Relaxed structures: Zr2TiNiSi4

A uniaxial stress strained Zr2TiNiSi4 along [010]. Positive strain is tensile. Indices refer to the conventional cell of the ordered crystal (Pm). The atoms and the rest of the lattice relaxed, so that the only stress is the imposed one.

Zr2TiNiSi4 (Pm), relaxed in PBE:
{"group": "Pm", "cell": {"a": 5.191, "b": 3.758, "c": 6.458, "beta": 96.93}, "sites": [["Ni", "1b", 0.4372, 0.5, 0.6341], ["Si", "1a", 0.1825, 0, 0.5166], ["Si", "1a", 0.3157, 0, 0.9139], ["Si", "1b", 0.6054, 0.5, 0.0176], ["Si", "1b", 0.8878, 0.5, 0.5732], ["Ti", "1a", 0.817, 0, 0.8228], ["Zr", "1a", 0.6381, 0, 0.3244], ["Zr", "1b", 0.1163, 0.5, 0.1972]]}

Zr2TiNiSi4 (Pm), -1% uniaxial strain along [010], relaxed in PBE:
{"group": "Pm", "cell": {"a": 5.207, "b": 3.72, "c": 6.481, "beta": 96.63}, "sites": [["Ni", "1b", 0.4371, 0.5, 0.6362], ["Si", "1a", 0.1806, 0, 0.516], ["Si", "1a", 0.3177, 0, 0.9116], ["Si", "1b", 0.6067, 0.5, 0.0183], ["Si", "1b", 0.8853, 0.5, 0.5729], ["Ti", "1a", 0.8202, 0, 0.8238], ["Zr", "1a", 0.6367, 0, 0.3247], ["Zr", "1b", 0.1157, 0.5, 0.1965]]}

Zr2TiNiSi4 (Pm), -2% uniaxial strain along [010], relaxed in PBE:
{"group": "Pm", "cell": {"a": 5.222, "b": 3.683, "c": 6.502, "beta": 96.3}, "sites": [["Ni", "1b", 0.4369, 0.5, 0.6387], ["Si", "1a", 0.1786, 0, 0.5153], ["Si", "1a", 0.3197, 0, 0.9093], ["Si", "1b", 0.6082, 0.5, 0.019], ["Si", "1b", 0.8826, 0.5, 0.5723], ["Ti", "1a", 0.8236, 0, 0.8247], ["Zr", "1a", 0.6351, 0, 0.325], ["Zr", "1b", 0.1153, 0.5, 0.1957]]}

Zr2TiNiSi4 (Pm), -3% uniaxial strain along [010], relaxed in PBE:
{"group": "Pm", "cell": {"a": 5.237, "b": 3.645, "c": 6.528, "beta": 96.14}, "sites": [["Ni", "1b", 0.4382, 0.5, 0.6396], ["Si", "1a", 0.1779, 0, 0.5151], ["Si", "1a", 0.3202, 0, 0.9081], ["Si", "1b", 0.6085, 0.5, 0.0193], ["Si", "1b", 0.8815, 0.5, 0.5722], ["Ti", "1a", 0.8254, 0, 0.8255], ["Zr", "1a", 0.6338, 0, 0.3252], ["Zr", "1b", 0.1145, 0.5, 0.1951]]}

Zr2TiNiSi4 (Pm), -3% uniaxial strain along [010], other dimensions held, relaxed in PBE:
{"group": "Pm", "cell": {"a": 5.191, "b": 3.645, "c": 6.458, "beta": 96.93}, "sites": [["Ni", "1b", 0.4396, 0.5, 0.6369], ["Si", "1a", 0.1803, 0, 0.5149], ["Si", "1a", 0.3162, 0, 0.9098], ["Si", "1b", 0.6057, 0.5, 0.0185], ["Si", "1b", 0.8876, 0.5, 0.5742], ["Ti", "1a", 0.8204, 0, 0.8252], ["Zr", "1a", 0.6354, 0, 0.3254], ["Zr", "1b", 0.1149, 0.5, 0.1951]]}
